Relaxed structures: GeSi4C4Sn

One point defect at a time was put into GeSi4C4Sn: C vacancy (site 1 of 4); C vacancy (site 3 of 4); Si vacancy (site 3 of 4). The perfect cell has 30 atoms. Its lattice was held, and the atoms relaxed.

GeSi4C4Sn (P3m1), relaxed in r2SCAN (VASP):
{"group": "P3m1", "cell": {"a": 3.315, "c": 13.875}, "sites": [["C", "1a", 0, 0, 0.5104], ["C", "1a", 0, 0, 0.9788], ["C", "1b", "1/3", "2/3", 0.1563], ["C", "1c", "2/3", "1/3", 0.3349], ["Ge", "1b", "1/3", "2/3", 0.7589], ["Si", "1a", 0, 0, 0.3765], ["Si", "1a", 0, 0, 0.8427], ["Si", "1b", "1/3", "2/3", 0.0212], ["Si", "1c", "2/3", "1/3", 0.1989], ["Sn", "1b", "1/3", "2/3", 0.5715]]}

GeSi4C4Sn (P3m1), relaxed in PBEsol (GPAW):
{"group": "P3m1", "cell": {"a": 3.291, "c": 13.999}, "sites": [["C", "1a", 0, 0, 0.5086], ["C", "1a", 0, 0, 0.9811], ["C", "1b", "1/3", "2/3", 0.1573], ["C", "1c", "2/3", "1/3", 0.3344], ["Ge", "1b", "1/3", "2/3", 0.7559], ["Si", "1a", 0, 0, 0.3749], ["Si", "1a", 0, 0, 0.8465], ["Si", "1b", "1/3", "2/3", 0.0231], ["Si", "1c", "2/3", "1/3", 0.1991], ["Sn", "1b", "1/3", "2/3", 0.5691]]}

A neutral C vacancy (site 1 of 4) in GeSi4C4Sn (P3m1), 30-atom cell, relaxed in r2SCAN (VASP):
{"group": "P31m", "cell": {"a": 5.741, "c": 13.875}, "sites": [["C", "1a", 0, 0, 0.4944], ["C", "2b", "1/3", "2/3", 0.0267], ["C", "2b", "1/3", "2/3", 0.4945], ["C", "3c", 0, 0.332, 0.6697], ["C", "3c", 0, 0.6624, 0.8477], ["Ge", "3c", 0, 0.7334, 0.2406], ["Si", "1a", 0, 0, 0.0558], ["Si", "1a", 0, 0, 0.6266], ["Si", "2b", "1/3", "2/3", 0.1614], ["Si", "2b", "1/3", "2/3", 0.6272], ["Si", "3c", 0, 0.3325, 0.805], ["Si", "3c", 0, 0.6407, 0.9834], ["Sn", "3c", 0, 0.6659, 0.4318]]}

A neutral C vacancy (site 1 of 4) in GeSi4C4Sn (P3m1), 30-atom cell, relaxed in PBEsol (GPAW):
{"group": "P31m", "cell": {"a": 5.7, "c": 13.999}, "sites": [["C", "1a", 0, 0, 0.4949], ["C", "2b", "1/3", "2/3", 0.0253], ["C", "2b", "1/3", "2/3", 0.4953], ["C", "3c", 0, 0.332, 0.6698], ["C", "3c", 0, 0.663, 0.8472], ["Ge", "3c", 0, 0.7331, 0.2421], ["Si", "1a", 0, 0, 0.0592], ["Si", "1a", 0, 0, 0.6268], ["Si", "2b", "1/3", "2/3", 0.1589], ["Si", "2b", "1/3", "2/3", 0.6277], ["Si", "3c", 0, 0.3323, 0.8048], ["Si", "3c", 0, 0.6431, 0.9824], ["Sn", "3c", 0, 0.6654, 0.4323]]}

A neutral C vacancy (site 3 of 4) in GeSi4C4Sn (P3m1), 30-atom cell, relaxed in r2SCAN (VASP):
{"group": "P31m", "cell": {"a": 5.741, "c": 13.875}, "sites": [["C", "2b", "1/3", "2/3", 0.8452], ["C", "3c", 0, 0.3335, 0.495], ["C", "3c", 0, 0.3676, 0.019], ["C", "3c", 0, 0.669, 0.6721], ["Ge", "1a", 0, 0, 0.2409], ["Ge", "2b", "1/3", "2/3", 0.2423], ["Si", "1a", 0, 0, 0.904], ["Si", "2b", "1/3", "2/3", 0.9798], ["Si", "3c", 0, 0.3323, 0.6307], ["Si", "3c", 0, 0.3331, 0.1479], ["Si", "3c", 0, 0.6435, 0.8111], ["Sn", "1a", 0, 0, 0.4338], ["Sn", "2b", "1/3", "2/3", 0.4333]]}

A neutral C vacancy (site 3 of 4) in GeSi4C4Sn (P3m1), 30-atom cell, relaxed in PBEsol (GPAW):
{"group": "P31m", "cell": {"a": 5.7, "c": 13.999}, "sites": [["C", "2b", "1/3", "2/3", 0.8444], ["C", "3c", 0, 0.3354, 0.4961], ["C", "3c", 0, 0.3478, 0.0144], ["C", "3c", 0, 0.6701, 0.6728], ["Ge", "1a", 0, 0, 0.2449], ["Ge", "2b", "1/3", "2/3", 0.241], ["Si", "1a", 0, 0, 0.9173], ["Si", "2b", "1/3", "2/3", 0.9778], ["Si", "3c", 0, 0.3273, 0.1449], ["Si", "3c", 0, 0.3335, 0.6319], ["Si", "3c", 0, 0.6499, 0.8118], ["Sn", "1a", 0, 0, 0.437], ["Sn", "2b", "1/3", "2/3", 0.433]]}

A neutral Si vacancy (site 3 of 4) in GeSi4C4Sn (P3m1), 30-atom cell, relaxed in r2SCAN (VASP):
{"group": "P31m", "cell": {"a": 5.741, "c": 13.875}, "sites": [["C", "1a", 0, 0, 0.8313], ["C", "2b", "1/3", "2/3", 0.8424], ["C", "3c", 0, 0.3301, 0.4906], ["C", "3c", 0, 0.4213, 0.0261], ["C", "3c", 0, 0.6651, 0.6652], ["Ge", "1a", 0, 0, 0.2334], ["Ge", "2b", "1/3", "2/3", 0.2476], ["Si", "2b", "1/3", "2/3", 0.977], ["Si", "3c", 0, 0.3307, 0.6254], ["Si", "3c", 0, 0.3495, 0.1493], ["Si", "3c", 0, 0.6715, 0.8037], ["Sn", "1a", 0, 0, 0.4266], ["Sn", "2b", "1/3", "2/3", 0.4334]]}

A neutral Si vacancy (site 3 of 4) in GeSi4C4Sn (P3m1), 30-atom cell, relaxed in PBEsol (GPAW):
{"group": "P31m", "cell": {"a": 5.7, "c": 13.999}, "sites": [["C", "1a", 0, 0, 0.8308], ["C", "2b", "1/3", "2/3", 0.8417], ["C", "3c", 0, 0.331, 0.4919], ["C", "3c", 0, 0.4124, 0.0241], ["C", "3c", 0, 0.6647, 0.6654], ["Ge", "1a", 0, 0, 0.2387], ["Ge", "2b", "1/3", "2/3", 0.2486], ["Si", "2b", "1/3", "2/3", 0.9759], ["Si", "3c", 0, 0.3311, 0.6263], ["Si", "3c", 0, 0.3446, 0.1467], ["Si", "3c", 0, 0.6713, 0.8034], ["Sn", "1a", 0, 0, 0.4295], ["Sn", "2b", "1/3", "2/3", 0.434]]}
